Relaxed structures: InGa3SeS3

One point defect at a time was put into InGa3SeS3: In-on-Ga antisite (site 1 of 3); Se vacancy; Cu interstitial. The perfect cell has 32 atoms. Its lattice was held, and the atoms relaxed.

A neutral In-on-Ga antisite (site 1 of 3) in InGa3SeS3 (P3m1), 32-atom cell, relaxed in PBE+D3(BJ) (GPAW):
{"group": "P3m1", "cell": {"a": 7.423, "c": 15.783}, "sites": [["Ga", "1c", "2/3", "1/3", 0.171], ["Ga", "1c", "2/3", "1/3", 0.3262], ["Ga", "3d", 0.0051, 0.5025, 0.6652], ["Ga", "3d", 0.1666, 0.3333, 0.3261], ["Ga", "3d", 0.1668, 0.3336, 0.1707], ["In", "1a", 0, 0, 0.6742], ["In", "1a", 0, 0, 0.8473], ["In", "3d", 0.003, 0.5015, 0.8312], ["S", "1a", 0, 0, 0.1049], ["S", "1a", 0, 0, 0.3927], ["S", "1c", "2/3", "1/3", 0.9105], ["S", "3d", 0.1717, 0.3434, 0.9178], ["S", "3d", 0.5001, 0.0001, 0.3925], ["S", "3d", 0.5002, 0.0005, 0.105], ["Se", "1c", "2/3", "1/3", 0.5916], ["Se", "3d", 0.1708, 0.3415, 0.5853]]}

A neutral Cu interstitial in InGa3SeS3 (P3m1), 32-atom cell, relaxed in PBE+D3(BJ) (GPAW):
{"group": "P3m1", "cell": {"a": 7.423, "c": 15.783}, "sites": [["Cu", "1a", 0, 0, 0.5137], ["Ga", "1a", 0, 0, 0.6802], ["Ga", "1c", "2/3", "1/3", 0.1691], ["Ga", "1c", "2/3", "1/3", 0.3257], ["Ga", "3d", 0.1695, 0.339, 0.1659], ["Ga", "3d", 0.176, 0.352, 0.321], ["Ga", "3d", 0.5062, 0.0125, 0.6695], ["In", "1a", 0, 0, 0.8446], ["In", "3d", 0.5028, 0.0056, 0.8353], ["S", "1a", 0, 0, 0.1053], ["S", "1a", 0, 0, 0.3759], ["S", "1c", "2/3", "1/3", 0.9202], ["S", "3d", 0.001, 0.5005, 0.3937], ["S", "3d", 0.1705, 0.341, 0.9175], ["S", "3d", 0.5015, 0.003, 0.1006], ["Se", "1c", "2/3", "1/3", 0.5851], ["Se", "3d", 0.1665, 0.333, 0.5946]]}
